Relaxed structures: Cd3HgZnTe5

Films of Cd3HgZnTe5 with (11-20) faces were cut to different thicknesses. Each has the bulk's composition, and bare surfaces. Indices refer to the conventional cell of the ordered crystal (R3m). The in-plane lattice was held at the bulk's, and all atoms relaxed.

The (11-20) surface of Cd3HgZnTe5 (R3m), 4.6 Å film, relaxed in PBE (VASP):
20
Lattice="19.1051 0 0 -1.1181 7.9267 0 0 0 15.3109" pbc="T T F"
Te 12.541 0.2 6.205
Te 15.942 3.442 6.206
Te 8.033 4.878 6.185
Te 0.269 6.692 6.24
Te 4.51 1.764 6.462
Cd 15.038 0.985 7.272
Cd 18.439 4.234 7.261
Cd 10.523 5.666 7.268
Zn 2.591 7.318 7.307
Hg 7.103 2.473 7.354
Cd 18.998 0.27 8.05
Cd 11.082 1.703 8.043
Zn 3.15 3.355 8.004
Cd 14.479 4.948 8.039
Hg 6.544 6.436 7.956
Te 3.951 5.727 8.849
Te 8.592 0.915 9.126
Te 0.828 2.728 9.071
Te 11.982 4.163 9.106
Te 15.383 7.405 9.105

The (11-20) surface of Cd3HgZnTe5 (R3m), 6.9 Å film, relaxed in PBE (VASP):
30
Lattice="19.1051 0 0 -1.1181 7.9267 0 0 0 17.6218" pbc="T T F"
Te 12.382 0.401 6.267
Te 15.778 3.615 6.268
Te 7.815 5.133 6.253
Te 0.199 6.797 6.302
Te 4.333 1.86 6.511
Cd 15.035 0.997 6.949
Cd 18.431 4.213 6.943
Cd 10.477 5.721 6.941
Hg 7.01 2.545 6.991
Zn 2.625 7.294 7.157
Te 8.567 1.011 8.811
Cd 11.447 1.346 8.811
Te 0.789 2.679 8.811
Zn 3.48 2.969 8.811
Te 11.954 4.205 8.811
Cd 14.845 4.559 8.811
Te 3.97 5.723 8.811
Hg 6.933 6.075 8.811
Te 15.406 7.405 8.811
Cd -0.812 7.755 8.811
Zn 2.625 7.294 10.465
Hg 7.01 2.545 10.631
Cd 15.035 0.997 10.673
Cd 18.431 4.213 10.679
Cd 10.477 5.721 10.681
Te 4.333 1.86 11.11
Te 0.199 6.797 11.32
Te 12.382 0.401 11.354
Te 15.778 3.615 11.354
Te 7.815 5.133 11.369

The (11-20) surface of Cd3HgZnTe5 (R3m), 9.2 Å film, relaxed in PBE (VASP):
40
Lattice="19.1051 0 0 -1.1181 7.9267 0 0 0 19.9327" pbc="T T F"
Te 12.379 0.373 6.179
Te 15.826 3.586 6.194
Te 7.85 5.068 6.151
Te 0.212 6.78 6.234
Te 4.346 1.885 6.564
Cd 14.972 1.041 7.038
Cd 10.436 5.755 7.048
Cd 18.42 4.247 7.058
Hg 7.014 2.573 7.16
Zn 2.562 7.347 7.254
Hg 6.729 6.275 8.444
Cd 11.333 1.44 8.583
Cd 14.758 4.65 8.591
Cd -0.937 7.857 8.59
Zn 3.442 3.058 8.768
Te 0.766 2.727 8.925
Te 11.915 4.246 8.901
Te 3.898 5.793 8.906
Te 15.329 7.459 8.893
Te 8.508 1.07 8.997
Te 7.949 5.033 10.936
Te 12.474 0.283 11.031
Te 4.457 1.83 11.027
Te 15.888 3.495 11.039
Te 0.207 6.69 11.007
Zn 2.883 7.021 11.165
Cd 15.317 0.687 11.342
Cd -0.378 3.894 11.343
Cd 10.774 5.403 11.35
Hg 7.288 2.311 11.489
Zn 3.121 3.384 12.679
Hg 6.455 6.536 12.773
Cd 18.979 0.284 12.875
Cd 10.995 1.791 12.884
Cd 14.413 5.004 12.895
Te 3.787 5.849 13.369
Te 0.771 2.817 13.698
Te 15.267 7.549 13.739
Te 8.409 1.105 13.782
Te 11.82 4.337 13.754
